Relaxed structures: LaYO2Te

In LaYO2Te, a fraction x of the Te atoms was replaced by Se. Every composition used one cell of 10 atoms with 2 of these sites, and the atoms and the lattice relaxed.

LaYO2Te (I4mm), relaxed in r2SCAN+D3(BJ) (our DFT code):
{"group": "I4mm", "cell": {"a": 4.007, "c": 12.764}, "sites": [["La", "2a", 0, 0, 0.9988], ["O", "4b", 0, 0.5, 0.0972], ["Te", "2a", 0, 0, 0.3363], ["Y", "2a", 0, 0, 0.6778]]}

La2Y2O4TeSe (Amm2), relaxed in PBEsol (our DFT code):
{"group": "Amm2", "cell": {"a": 5.565, "b": 5.566, "c": 12.513}, "sites": [["La", "2a", 0, 0, 0.0046], ["La", "2b", 0.5, 0, 0.5047], ["O", "8f", 0.2502, 0.2497, 0.403], ["Se", "2b", 0.5, 0, 0.1596], ["Te", "2a", 0, 0, 0.6654], ["Y", "2a", 0, 0, 0.3195], ["Y", "2b", 0.5, 0, 0.8197]]}

La2Y2O4TeSe (Amm2), relaxed in r2SCAN+D3(BJ) (our DFT code):
{"group": "Amm2", "cell": {"a": 5.598, "b": 5.598, "c": 12.598}, "sites": [["La", "2a", 0, 0, 0.0045], ["La", "2b", 0.5, 0, 0.5046], ["O", "8f", 0.2502, 0.2496, 0.4028], ["Se", "2b", 0.5, 0, 0.1597], ["Te", "2a", 0, 0, 0.6655], ["Y", "2a", 0, 0, 0.3198], ["Y", "2b", 0.5, 0, 0.82]]}

La2Y2O4TeSe (Amm2), relaxed in TM (VASP):
{"group": "Amm2", "cell": {"a": 5.603, "b": 5.603, "c": 12.538}, "sites": [["La", "2a", 0, 0, 0.0047], ["La", "2b", 0.5, 0, 0.5047], ["O", "8f", 0.2502, 0.2498, 0.4029], ["Se", "2b", 0.5, 0, 0.1611], ["Te", "2a", 0, 0, 0.6657], ["Y", "2a", 0, 0, 0.3188], ["Y", "2b", 0.5, 0, 0.8189]]}

LaYO2Se (I4mm), relaxed in r2SCAN (our DFT code):
{"group": "I4mm", "cell": {"a": 3.92, "c": 12.467}, "sites": [["La", "2a", 0, 0, 0.9926], ["O", "4b", 0, 0.5, 0.0972], ["Se", "2a", 0, 0, 0.3377], ["Y", "2a", 0, 0, 0.6826]]}

LaYO2Se (I4mm), relaxed in PBEsol (our DFT code):
{"group": "I4mm", "cell": {"a": 3.882, "c": 12.315}, "sites": [["La", "2a", 0, 0, 0.9919], ["O", "4b", 0, 0.5, 0.0971], ["Se", "2a", 0, 0, 0.3376], ["Y", "2a", 0, 0, 0.6837]]}

LaYO2Se (I4mm), relaxed in r2SCAN+D3(BJ) (our DFT code):
{"group": "I4mm", "cell": {"a": 3.903, "c": 12.389}, "sites": [["La", "2a", 0, 0, 0.992], ["O", "4b", 0, 0.5, 0.0972], ["Se", "2a", 0, 0, 0.3374], ["Y", "2a", 0, 0, 0.6835]]}

LaYO2Se (I4mm), relaxed in TM (VASP):
{"group": "I4mm", "cell": {"a": 3.907, "c": 12.35}, "sites": [["La", "2a", 0, 0, 0.9919], ["O", "4b", 0, 0.5, 0.0971], ["Se", "2a", 0, 0, 0.3367], ["Y", "2a", 0, 0, 0.6844]]}
